Monoclinic BaFeSi from first principles

The starting structure is that of EuNiGe (P21/c), with Ni replaced by Fe, Ge replaced by Si, and Eu replaced by Ba.

Method
VASP relaxed the atoms and the lattice in PBE, with PBE PAW potentials (Si, Fe_pv, Ba_sv_GW), a 520 eV cutoff, Gaussian smearing of 0.1 eV and 5×4×4 k-points along the computed cell's own vectors. The spins are collinear and spin–orbit coupling is left out, so no moment has an orbital part. An atom's moment is the part within a sphere round it, so the atoms' moments needn't add up to the cell's. In a test, such moments on V to Ni lay typically 0.2 to 0.4 μB from measured ordered moments. In a test, a search of spin orders like the one below ended with antiparallel spins for three in four known antiferromagnets, and with parallel ones for seven in eight ferromagnets.

Computing times, on virtual CPUs of a shared Intel Xeon server
Method | k-points | Work | Runs | Total CPU time
PBE (VASP) | 5×4×4 | 1 cell of 12 atoms, relaxed | 9 | 7.3 h
A total includes any relaxation, mostly from another method's geometry, and further runs for band edges, spin states, other properties or references, whose cells and meshes can differ.

The PBE formation energy is against the pure elements, each relaxed by the same method, and has no fitted corrections. In a test on known compounds, such values lay typically 0.05 eV per atom from measured enthalpies, and over 0.18 in one case of ten. It doesn't show whether the crystal is stable against other compounds.

Structure
The crystal is monoclinic, P21/c (No. 14), with a = 6.804 Å, b = 6.962 Å, c = 7.697 Å, β = 122.8°. These and the sites are of the conventional cell, and the computed one has 12 atoms.

Element | Site | Position | Spin moment in PBE (μB)
Si | 4e | 0.8715, 0.3245, 0.1222 | −0.06
Fe | 4e | 0.0952, 0.5901, 0.1535 | 1.83
Ba | 4e | 0.3211, 0.1102, 0.1374 | −0.01

Results
Net spin moment of the 12-atom cell: PBE gives 6.89 μB
Formation energy: PBE gives −0.134 eV/atom
Volume: PBE gives 25.54 Å³ per atom

In PBE the state given has parallel spins, and no gap or one of under 0.1 eV. Its spins started with sizes of 3 μB on Fe. The crystal was first relaxed from a start with parallel spins, and two other patterns of signs were then tried at that geometry. The first state is the one given. The nearest other had antiparallel spins that cancel, and lay 4 meV per atom of Fe above it. So small a difference leaves the true order open. The relaxation kept the symmetry of the atoms and their starting spins. Any distortions of under 0.02 Å were then averaged out.